Relaxed structures: Hg5SSeTe3

In Hg5SSeTe3, every Hg atom was replaced by Mg or Cd. Each began in the structure of Hg5SSeTe3, and the atoms and the lattice relaxed within its symmetry.

Mg5SSeTe3 (R3m), relaxed in PBEsol (VASP):
{"group": "R3m", "cell": {"a": 4.36, "c": 53.776}, "sites": [["Mg", "3a", 0, 0, 0.1989], ["Mg", "3a", 0, 0, 0.4039], ["Mg", "3a", 0, 0, 0.6039], ["Mg", "3a", 0, 0, 0.7937], ["Mg", "3a", 0, 0, 0.9988], ["S", "3a", 0, 0, 0.7483], ["Se", "3a", 0, 0, 0.951], ["Te", "3a", 0, 0, 0.1471], ["Te", "3a", 0, 0, 0.3522], ["Te", "3a", 0, 0, 0.5521]]}

Cd5SSeTe3 (R3m), relaxed in PBEsol (VASP):
{"group": "R3m", "cell": {"a": 4.441, "c": 54.46}, "sites": [["Cd", "3a", 0, 0, 0.1989], ["Cd", "3a", 0, 0, 0.4035], ["Cd", "3a", 0, 0, 0.6032], ["Cd", "3a", 0, 0, 0.7948], ["Cd", "3a", 0, 0, 0.9992], ["S", "3a", 0, 0, 0.7485], ["Se", "3a", 0, 0, 0.9509], ["Te", "3a", 0, 0, 0.1476], ["Te", "3a", 0, 0, 0.3519], ["Te", "3a", 0, 0, 0.5516]]}

Cd5SSeTe3 (R3m), held on the lattice of Hg5SSeTe3, relaxed in r2SCAN (VASP):
{"group": "R3m", "cell": {"a": 4.512, "c": 55.219}, "sites": [["Cd", "3a", 0, 0, 0.1989], ["Cd", "3a", 0, 0, 0.4033], ["Cd", "3a", 0, 0, 0.6032], ["Cd", "3a", 0, 0, 0.7949], ["Cd", "3a", 0, 0, 0.9993], ["S", "3a", 0, 0, 0.7486], ["Se", "3a", 0, 0, 0.9509], ["Te", "3a", 0, 0, 0.1475], ["Te", "3a", 0, 0, 0.3517], ["Te", "3a", 0, 0, 0.5515]]}

Cd5SSeTe3 (R3m), held on the lattice of Hg5SSeTe3, relaxed in PBEsol (VASP):
{"group": "R3m", "cell": {"a": 4.471, "c": 54.772}, "sites": [["Cd", "3a", 0, 0, 0.1989], ["Cd", "3a", 0, 0, 0.4034], ["Cd", "3a", 0, 0, 0.6031], ["Cd", "3a", 0, 0, 0.7949], ["Cd", "3a", 0, 0, 0.9993], ["S", "3a", 0, 0, 0.7486], ["Se", "3a", 0, 0, 0.9509], ["Te", "3a", 0, 0, 0.1476], ["Te", "3a", 0, 0, 0.3518], ["Te", "3a", 0, 0, 0.5515]]}
